Relaxed structures: Ti4RuCoCu2

Films of Ti4RuCoCu2 with (110) faces were cut to different thicknesses. Each has the bulk's composition, and bare surfaces. The in-plane lattice was held at the bulk's, and all atoms relaxed.

The (110) surface of Ti4RuCoCu2 (P4mm), 4.3 Å film, spin-polarized, relaxed in PBEsol:
16
Lattice="11.7394 0 0 0 4.3216 0 0 0 15.1609" pbc="T T F"
Ti 9.708 2.161 6.426
Co 0.955 2.161 6.454
Cu 6.547 2.161 6.493
Cu 5.209 0 6.571
Ti 7.956 0 6.619
Ti 3.764 2.161 6.571
Ti 1.9 0 6.673
Ru 10.919 0 6.746
Ru 10.919 2.161 8.415
Ti 1.9 2.161 8.487
Ti 7.956 2.161 8.542
Ti 3.764 0 8.59
Cu 5.209 2.161 8.59
Co 0.955 0 8.707
Cu 6.547 0 8.668
Ti 9.708 0 8.735

The (110) surface of Ti4RuCoCu2 (P4mm), 6.5 Å film, spin-polarized, relaxed in PBEsol:
24
Lattice="11.7394 0 0 0 4.3216 0 0 0 17.3218" pbc="T T F"
Cu 5.207 0 6.531
Ti 7.937 0 6.472
Ti 3.816 2.161 6.501
Cu 6.531 2.161 6.531
Ti 9.718 2.161 6.486
Ti 1.96 0 6.563
Ru 10.921 0 6.736
Co 0.861 2.161 6.779
Co 0.944 0 8.661
Ti 3.808 0 8.661
Cu 6.539 0 8.661
Ti 9.477 0 8.661
Ti 2.21 2.161 8.661
Cu 5.195 2.161 8.661
Ti 7.905 2.161 8.661
Ru 10.891 2.161 8.661
Co 0.861 2.161 10.542
Ru 10.921 0 10.586
Ti 1.96 0 10.759
Cu 5.207 0 10.791
Ti 7.937 0 10.849
Ti 3.816 2.161 10.821
Cu 6.531 2.161 10.791
Ti 9.718 2.161 10.836

The (110) surface of Ti4RuCoCu2 (P4mm), 8.6 Å film, spin-polarized, relaxed in PBEsol:
32
Lattice="11.7394 0 0 0 4.3216 0 0 0 19.4826" pbc="T T F"
Cu 5.228 0 6.486
Ti 7.959 0 6.479
Ti 3.79 2.161 6.52
Cu 6.509 2.161 6.489
Ti 9.771 2.161 6.487
Ti 1.896 0 6.603
Ru 10.94 0 6.745
Co 0.867 2.161 6.799
Ti 3.827 0 8.581
Ti 7.905 2.161 8.573
Cu 6.534 0 8.656
Ti 9.513 0 8.688
Ti 2.186 2.161 8.685
Cu 5.21 2.161 8.674
Ru 10.904 2.161 8.682
Co 0.878 0 8.76
Co 0.878 2.161 10.723
Ti 2.186 0 10.797
Cu 5.21 0 10.809
Ru 10.904 0 10.801
Cu 6.534 2.161 10.826
Ti 9.513 2.161 10.794
Ti 7.905 0 10.91
Ti 3.827 2.161 10.901
Co 0.867 0 12.684
Ru 10.94 2.161 12.737
Ti 1.896 2.161 12.879
Ti 3.79 0 12.962
Cu 6.509 0 12.994
Ti 9.771 0 12.996
Cu 5.228 2.161 12.997
Ti 7.959 2.161 13.004

The (110) surface of Ti4RuCoCu2 (P4mm), 10.8 Å film, spin-polarized, relaxed in PBEsol:
40
Lattice="11.7394 0 0 0 4.3216 0 0 0 21.6435" pbc="T T F"
Cu 5.204 0 6.493
Ti 7.961 0 6.479
Ti 3.766 2.161 6.527
Cu 6.515 2.161 6.479
Ti 9.784 2.161 6.489
Ti 1.906 0 6.62
Ru 10.963 0 6.758
Co 0.881 2.161 6.767
Ti 3.806 0 8.61
Cu 6.524 0 8.627
Cu 5.219 2.161 8.634
Ti 7.924 2.161 8.577
Ti 9.533 0 8.682
Ti 2.133 2.161 8.701
Ru 10.908 2.161 8.678
Co 0.872 0 8.793
Ti 2.159 0 10.822
Cu 5.231 0 10.822
Ti 7.903 0 10.822
Ru 10.926 0 10.822
Co 0.824 2.161 10.822
Ti 3.845 2.161 10.822
Cu 6.526 2.161 10.822
Ti 9.575 2.161 10.822
Co 0.872 0 12.851
Ti 2.133 2.161 12.943
Ti 3.806 0 13.033
Cu 6.524 0 13.017
Ti 9.533 0 12.962
Cu 5.219 2.161 13.01
Ru 10.908 2.161 12.965
Ti 7.924 2.161 13.066
Ru 10.963 0 14.885
Co 0.881 2.161 14.876
Ti 1.906 0 15.023
Ti 3.766 2.161 15.117
Cu 5.204 0 15.151
Ti 7.961 0 15.164
Cu 6.515 2.161 15.164
Ti 9.784 2.161 15.155
